Relaxed structures: MoCo2Pt

In MoCo2Pt at 5 GPa, every Mo atom was replaced by Mn, Nb or W. Each began in the structure of MoCo2Pt, and the atoms and the lattice relaxed at 5 GPa within its symmetry.

WCo2Pt (I4/mmm), at 5 GPa, spin-polarized, relaxed in PBEsol (GPAW):
{"group": "I4/mmm", "cell": {"a": 4.23, "c": 5.57}, "sites": [["Co", "4d", 0, 0.5, 0.25], ["Pt", "2b", 0, 0, 0.5], ["W", "2a", 0, 0, 0]]}
